Relaxed structures: SnO

Biaxial strain was applied to SnO in the (001) plane. Positive strain is tensile. The atoms and the rest of the lattice relaxed, so that the only stress is the imposed one.

SnO (P4/nmm), -1.6% biaxial strain in the (001) plane, relaxed in LDA (CP2K):
{"group": "P4/nmm", "origin": 2, "cell": {"a": 3.716, "c": 4.721}, "sites": [["O", "2a", 0.25, 0.75, 0], ["Sn", "2c", 0.25, 0.25, 0.2466]]}

SnO (P4/nmm), -0.8% biaxial strain in the (001) plane, relaxed in LDA (CP2K):
{"group": "P4/nmm", "origin": 2, "cell": {"a": 3.746, "c": 4.701}, "sites": [["O", "2a", 0.25, 0.75, 0], ["Sn", "2c", 0.25, 0.25, 0.2455]]}

SnO (P4/nmm), +0.8% biaxial strain in the (001) plane, relaxed in LDA (CP2K):
{"group": "P4/nmm", "origin": 2, "cell": {"a": 3.806, "c": 4.654}, "sites": [["O", "2a", 0.25, 0.75, 0], ["Sn", "2c", 0.25, 0.25, 0.2437]]}

SnO (P4/nmm), +1.6% biaxial strain in the (001) plane, relaxed in LDA (CP2K):
{"group": "P4/nmm", "origin": 2, "cell": {"a": 3.836, "c": 4.628}, "sites": [["O", "2a", 0.25, 0.75, 0], ["Sn", "2c", 0.25, 0.25, 0.2429]]}

SnO (P4/nmm), +1.6% biaxial strain in the (001) plane, other dimensions held, relaxed in LDA (CP2K):
{"group": "P4/nmm", "origin": 2, "cell": {"a": 3.836, "c": 4.679}, "sites": [["O", "2a", 0.25, 0.75, 0], ["Sn", "2c", 0.25, 0.25, 0.2408]]}
